KSc2AgO4 (C2/m)

The starting structure is that of ScAgO2 (R-3m), with half of the Ag replaced by K in one ordered arrangement.

GPAW relaxed the cell in PBEsol, with GPAW's PBE PAW data sets, plane waves to 800 eV, Gaussian smearing of 0.02 eV.

Computing times, on virtual CPUs of a shared server
Method | k-points | One run
PBEsol (GPAW) | 8×5×8 | 5.3 min on 8 CPUs
One run is the wall time to compute the 8-atom cell from scratch, at fixed geometry with those k-points, plus any analysis of its bands, orbitals and charges, which differs between methods.

Band gap (eV): PBEsol gives 2.32
Formation energy (eV/atom): PBEsol gives −2.505
Volume per atom (Å³): PBEsol gives 13.14

In PBEsol the gap is indirect; the valence edge is mainly O p and Ag d. The machine-learned potential SevenNet-l3i5 has no result, as it relaxes the parent to another structure.

The crystal is monoclinic (C2/m). Its primitive cell in fractional coordinates:
a, b, c = 3.196, 5.538, 7.145 Å; α, β, γ = 120.6°, 102.92°, 90°
O 0.1506 0.952 0.3012
O 0.3298 0.5155 0.6596
O 0.6702 0.4845 0.3404
O 0.8494 0.048 0.6988
K 0.5 0.5 0
Sc 0.7417 0.2458 0.4834
Sc 0.2583 0.7542 0.5166
Ag 0 0 0

Sc has 6 O at 2.03 to 2.27 Å.